Relaxed structures: HfCu4Zn4

In HfCu4Zn4, one Zn atom in 12 was replaced by Li, Ga or In. All runs used one cell of 27 atoms, in which the atoms and the lattice relaxed.

HfCu4Zn4 (I4/mmm), relaxed in HSE06:
{"group": "I4/mmm", "cell": {"a": 8.601, "c": 3.49}, "sites": [["Cu", "8h", 0.1727, 0.1727, 0.5], ["Hf", "2a", 0, 0, 0], ["Zn", "8i", 0, 0.3299, 0]]}

Li substituting for Zn in HfCu4Zn4 (I4/mmm), 1 in 12, relaxed in r2SCAN:
{"group": "Imm2", "cell": {"a": 8.481, "b": 10.226, "c": 8.542}, "sites": [["Cu", "4c", 0.1664, 0.5, 0.1825], ["Cu", "4c", 0.1667, 0.5, 0.8176], ["Cu", "8e", 0.176, 0.1668, 0.8313], ["Cu", "8e", 0.1799, 0.1681, 0.1666], ["Hf", "2a", 0, 0, 0.0036], ["Hf", "4d", 0, 0.334, 0.0001], ["Li", "2a", 0, 0, 0.3316], ["Zn", "2a", 0, 0, 0.6758], ["Zn", "4c", 0.1638, 0.5, 0.4992], ["Zn", "4d", 0, 0.32, 0.3314], ["Zn", "4d", 0, 0.3256, 0.6676], ["Zn", "8e", 0.1703, 0.1573, 0.5002]]}

Li substituting for Zn in HfCu4Zn4 (I4/mmm), 1 in 12, relaxed in PBEsol:
{"group": "Imm2", "cell": {"a": 8.409, "b": 10.26, "c": 8.467}, "sites": [["Cu", "4c", 0.1665, 0.5, 0.1817], ["Cu", "4c", 0.1669, 0.5, 0.8182], ["Cu", "8e", 0.1754, 0.1667, 0.8312], ["Cu", "8e", 0.1789, 0.168, 0.1669], ["Hf", "2a", 0, 0, 0.0038], ["Hf", "4d", 0, 0.334, 0.9999], ["Li", "2a", 0, 0, 0.3326], ["Zn", "2a", 0, 0, 0.6753], ["Zn", "4c", 0.1642, 0.5, 0.4991], ["Zn", "4d", 0, 0.3211, 0.3315], ["Zn", "4d", 0, 0.3263, 0.6673], ["Zn", "8e", 0.1701, 0.158, 0.5001]]}

Li substituting for Zn in HfCu4Zn4 (I4/mmm), 1 in 12, relaxed in HSE06:
{"group": "Imm2", "cell": {"a": 8.657, "b": 10.222, "c": 8.735}, "sites": [["Cu", "4c", 0.165, 0.5, 0.8173], ["Cu", "4c", 0.1652, 0.5, 0.1828], ["Cu", "8e", 0.1763, 0.167, 0.8318], ["Cu", "8e", 0.1791, 0.1675, 0.1663], ["Hf", "2a", 0, 0, 0.0028], ["Hf", "4d", 0, 0.3336, 0.0002], ["Li", "2a", 0, 0, 0.3296], ["Zn", "2a", 0, 0, 0.6784], ["Zn", "4c", 0.1655, 0.5, 0.4994], ["Zn", "4d", 0, 0.3188, 0.3287], ["Zn", "4d", 0, 0.3247, 0.6698], ["Zn", "8e", 0.1727, 0.1564, 0.5001]]}

Ga substituting for Zn in HfCu4Zn4 (I4/mmm), 1 in 12, relaxed in r2SCAN:
{"group": "Imm2", "cell": {"a": 8.384, "b": 10.632, "c": 8.355}, "sites": [["Cu", "4c", 0.1751, 0.5, 0.171], ["Cu", "4c", 0.1752, 0.5, 0.8298], ["Cu", "8e", 0.1723, 0.1669, 0.8252], ["Cu", "8e", 0.1728, 0.1668, 0.1742], ["Ga", "2a", 0, 0, 0.3314], ["Hf", "2a", 0, 0, 0.9985], ["Hf", "4d", 0, 0.3334, 0.0003], ["Zn", "2a", 0, 0, 0.6651], ["Zn", "4c", 0.1683, 0.5, 0.4992], ["Zn", "4d", 0, 0.336, 0.333], ["Zn", "4d", 0, 0.3361, 0.6678], ["Zn", "8e", 0.1677, 0.1706, 0.5013]]}

Ga substituting for Zn in HfCu4Zn4 (I4/mmm), 1 in 12, relaxed in PBEsol:
{"group": "Imm2", "cell": {"a": 8.321, "b": 10.636, "c": 8.297}, "sites": [["Cu", "4c", 0.1744, 0.5, 0.8299], ["Cu", "4c", 0.1745, 0.5, 0.171], ["Cu", "8e", 0.1723, 0.167, 0.8257], ["Cu", "8e", 0.1728, 0.1667, 0.1736], ["Ga", "2a", 0, 0, 0.331], ["Hf", "2a", 0, 0, 0.9982], ["Hf", "4d", 0, 0.3334, 0.0004], ["Zn", "2a", 0, 0, 0.6652], ["Zn", "4c", 0.1679, 0.5, 0.4991], ["Zn", "4d", 0, 0.3353, 0.3331], ["Zn", "4d", 0, 0.3358, 0.6678], ["Zn", "8e", 0.1677, 0.1702, 0.5015]]}

Ga substituting for Zn in HfCu4Zn4 (I4/mmm), 1 in 12, relaxed in HSE06:
{"group": "Imm2", "cell": {"a": 8.59, "b": 10.589, "c": 8.547}, "sites": [["Cu", "4c", 0.176, 0.5, 0.1695], ["Cu", "4c", 0.1766, 0.5, 0.8316], ["Cu", "8e", 0.1708, 0.1668, 0.8247], ["Cu", "8e", 0.1718, 0.167, 0.175], ["Ga", "2a", 0, 0, 0.3291], ["Hf", "2a", 0, 0, 0.9992], ["Hf", "4d", 0, 0.3336, 0.0004], ["Zn", "2a", 0, 0, 0.6667], ["Zn", "4c", 0.1721, 0.5, 0.499], ["Zn", "4d", 0, 0.3375, 0.6708], ["Zn", "4d", 0, 0.3375, 0.3302], ["Zn", "8e", 0.1704, 0.1718, 0.5008]]}

In substituting for Zn in HfCu4Zn4 (I4/mmm), 1 in 12, relaxed in r2SCAN:
{"group": "Imm2", "cell": {"a": 8.507, "b": 10.492, "c": 8.51}, "sites": [["Cu", "4c", 0.1704, 0.5, 0.8328], ["Cu", "4c", 0.1736, 0.5, 0.1714], ["Cu", "8e", 0.1726, 0.1678, 0.8238], ["Cu", "8e", 0.1786, 0.1654, 0.1695], ["Hf", "2a", 0, 0, 0.9927], ["Hf", "4d", 0, 0.3318, 0.0012], ["In", "2a", 0, 0, 0.336], ["Zn", "2a", 0, 0, 0.6694], ["Zn", "4c", 0.1687, 0.5, 0.4948], ["Zn", "4d", 0, 0.3332, 0.3299], ["Zn", "4d", 0, 0.3393, 0.6707], ["Zn", "8e", 0.172, 0.1753, 0.5067]]}

In substituting for Zn in HfCu4Zn4 (I4/mmm), 1 in 12, relaxed in PBEsol:
{"group": "Imm2", "cell": {"a": 8.449, "b": 10.489, "c": 8.449}, "sites": [["Cu", "4c", 0.1696, 0.5, 0.8326], ["Cu", "4c", 0.1729, 0.5, 0.1712], ["Cu", "8e", 0.1726, 0.1676, 0.8243], ["Cu", "8e", 0.1785, 0.1654, 0.1692], ["Hf", "2a", 0, 0, 0.993], ["Hf", "4d", 0, 0.3316, 0.0011], ["In", "2a", 0, 0, 0.3359], ["Zn", "2a", 0, 0, 0.6696], ["Zn", "4c", 0.1684, 0.5, 0.4949], ["Zn", "4d", 0, 0.3327, 0.33], ["Zn", "4d", 0, 0.3386, 0.6705], ["Zn", "8e", 0.1721, 0.1746, 0.5067]]}

In substituting for Zn in HfCu4Zn4 (I4/mmm), 1 in 12, relaxed in HSE06:
{"group": "Imm2", "cell": {"a": 8.662, "b": 10.58, "c": 8.641}, "sites": [["Cu", "4c", 0.1717, 0.5, 0.8335], ["Cu", "4c", 0.1735, 0.5, 0.1706], ["Cu", "8e", 0.1711, 0.1674, 0.8238], ["Cu", "8e", 0.1772, 0.1659, 0.1703], ["Hf", "2a", 0, 0, 0.9938], ["Hf", "4d", 0, 0.3322, 0.001], ["In", "2a", 0, 0, 0.3348], ["Zn", "2a", 0, 0, 0.6701], ["Zn", "4c", 0.1714, 0.5, 0.495], ["Zn", "4d", 0, 0.334, 0.3284], ["Zn", "4d", 0, 0.3396, 0.6722], ["Zn", "8e", 0.1741, 0.1753, 0.5059]]}
